Crystal record: SnZnSSe (Pmc21)

This crystal was derived from SnGeSSe (Pmc21; itself made from GeSe by substitution) by replacing Ge by Zn.

Our DFT code relaxed the cell in rVV10, with our DFT code's soft PAW datasets, plane waves to 420 eV, Gaussian smearing of 0.1 eV. A copy was also relaxed with r2SCAN+rVV10 (our DFT code).

Computing times, on virtual CPUs of a shared Intel Xeon (Granite Rapids) server
Method | k-points | One run
rVV10 (our DFT code) | 10×9×4 | 3.7 min on 2 CPUs
r2SCAN+rVV10 (our DFT code) | 10×9×4 | 2.6 min on 2 CPUs
One run is the wall time to compute the 8-atom cell from scratch, at fixed geometry with those k-points, plus any analysis of its bands, orbitals and charges, which differs between methods.

An atom moved by 1.5 Å as the cell relaxed, so its bonds may not be those that it was built with. A machine-learned potential finds that this structure, once disturbed, distorts and gains at least 6 meV per atom. The density of states is a broadened average over interpolated bands, and can be 20% or more from the value at the Fermi level itself. The formation energy's elemental references include the S8 molecule. The geometry comes from the rVV10 functional, which tends to make lattice constants too large, by up to about 3%.

{"space_group": "Pmc21 (No. 26)", "abc_angstrom": [4.013, 4.608, 11.893], "angles": [90, 90, 90], "sites": [["S", "2b", 0.5, 0.3769, 0.0933], ["Zn", "2a", 0, 0.2197, 0.1684], ["Se", "2a", 0, 0.0974, 0.3677], ["Sn", "2b", 0.5, 0.6588, 0.3706]]}

Method | Band gap (eV) | Formation energy (eV/atom) | Volume per atom (Å³) | Density of states within 0.4 eV of E_F (states/eV per atom)
rVV10 | 0.00 | −0.512 | 27.49 | 0.05
r2SCAN+rVV10 | 0.51 | −0.540 | 26.97 | n/a

It has no band gap in rVV10, and the states at the Fermi level are mainly Sn p and Se p. Local-orbital LDA in the program CP2K disagrees on the volume per atom, giving 24.70 Å³.

At 0 K, rVV10 finds no imaginary vibration at the zone centre.